Relaxed structures: Ru2FeAl

In Ru2FeAl, one Fe atom in 8 was replaced by Co or Hf. All runs used one cell of 32 atoms, in which the atoms and the lattice relaxed.

Co substituting for Fe in Ru2FeAl (R-3m), 1 in 8, spin-polarized, relaxed in PBEsol:
{"group": "R-3m", "cell": {"a": 8.333, "c": 20.426}, "sites": [["Al", "6c", 0, 0, 0.2499], ["Al", "18h", 0.0012, 0.5006, 0.7497], ["Co", "3a", 0, 0, 0], ["Fe", "3b", 0, 0, 0.5], ["Fe", "9d", 0, 0.5, 0.5], ["Fe", "9e", 0, 0.5, 0], ["Ru", "6c", 0, 0, 0.1245], ["Ru", "6c", 0, 0, 0.3751], ["Ru", "18h", 0.0004, 0.5002, 0.1248], ["Ru", "18h", 0.0011, 0.5005, 0.625]]}

Hf substituting for Fe in Ru2FeAl (R-3m), 1 in 8, spin-polarized, relaxed in PBEsol:
{"group": "R-3m", "cell": {"a": 8.4, "c": 20.576}, "sites": [["Al", "6c", 0, 0, 0.2498], ["Al", "18h", 0.0015, 0.5008, 0.2496], ["Fe", "3b", 0, 0, 0.5], ["Fe", "9d", 0, 0.5, 0.5], ["Fe", "9e", 0, 0.5, 0], ["Hf", "3a", 0, 0, 0], ["Ru", "6c", 0, 0, 0.1287], ["Ru", "6c", 0, 0, 0.3751], ["Ru", "18h", 0.0003, 0.5001, 0.1249], ["Ru", "18h", 0.0102, 0.5051, 0.3763]]}
